Monoclinic Be2Br3Cl from first principles

This crystal was derived from BeCl2 (Ibam) by replacing 75% of the Cl by Br in an ordered pattern.

Structure relaxed by PBE+D3(BJ) in the program VASP. Also run on that structure: the hybrid HSE06@PBE (GPAW). Relaxed separately: PBEsol+D3 (GPAW).

Computing times, on virtual CPUs of a shared server
Method | k-points | One run
PBE+D3(BJ) (VASP) | 7×7×7 | not given
PBEsol+D3 (GPAW) | 7×7×7 | 2.1 min on 2 CPUs
HSE06@PBE (GPAW) | 4×4×4 | 2.5 min on 2 CPUs
One run is the wall time to compute the 6-atom cell from scratch, at fixed geometry with those k-points, plus any analysis of its bands, orbitals and charges, which differs between methods.

The formation energy's elemental references include the Br2 molecule.

Property | Method and value
Band gap (eV) | PBE+D3(BJ) gives 5.51, HSE06@PBE gives 6.72, PBEsol+D3 gives 5.28
Formation energy (eV/atom) | PBE+D3(BJ) gives −1.251, PBEsol+D3 gives −1.294
Volume per atom (Å³) | PBE+D3(BJ) gives 25.45, PBEsol+D3 gives 24.20
Mean static permittivity | PBE+D3(BJ) gives 3.9
Bulk modulus (GPa) | PBE+D3(BJ) gives 10
Harmonic-mean electron mass (m_e) | PBE+D3(BJ) gives 0.382
Harmonic-mean hole mass (m_e) | PBE+D3(BJ) gives 3.32
Mean electronic permittivity | PBE+D3(BJ) gives 2.99
Shear modulus (GPa) | PBE+D3(BJ) gives 7

In PBE+D3(BJ) the gap is indirect; the valence edge is mainly Br p; the conduction edge is mainly Br s and Be s.

At 0 K, PBE+D3(BJ) finds no imaginary vibration at the zone centre.

The crystal is monoclinic (Cm). Its primitive cell in fractional coordinates:
a, b, c = 6.441, 6.441, 6.448 Å; α, β, γ = 129.99°, 73.17°, 130.28°
Be 0.244 0.2421 0.9946
Be 0.7525 0.7506 0.9946
Br 0.6138 0.2739 0.8877
Br 0.3794 0.7124 0.0918
Br 0.1161 0.2234 0.3395
Cl 0.8943 0.7977 0.692

Be has 3 Br at 2.19 and 1 Cl at 2.03 Å.